Relaxed structures: Al5P4As

In Al5P4As, every Al atom was replaced by Ga or In. Each began in the structure of Al5P4As, and the atoms and the lattice relaxed within its symmetry.

Ga5P4As (I-4m2), held on the lattice of Al5P4As, relaxed in r2SCAN (VASP):
{"group": "I-4m2", "cell": {"a": 3.898, "c": 27.552}, "sites": [["As", "2c", 0, 0.5, 0.25], ["Ga", "2a", 0, 0, 0], ["Ga", "4e", 0, 0, 0.1971], ["Ga", "4e", 0, 0, 0.4015], ["P", "4f", 0, 0.5, 0.0493], ["P", "4f", 0, 0.5, 0.6479]]}

Ga5P4As (I-4m2), held on the lattice of Al5P4As, relaxed in PBEsol (VASP):
{"group": "I-4m2", "cell": {"a": 3.899, "c": 27.545}, "sites": [["As", "2c", 0, 0.5, 0.25], ["Ga", "2a", 0, 0, 0], ["Ga", "4e", 0, 0, 0.197], ["Ga", "4e", 0, 0, 0.4015], ["P", "4f", 0, 0.5, 0.0492], ["P", "4f", 0, 0.5, 0.6478]]}
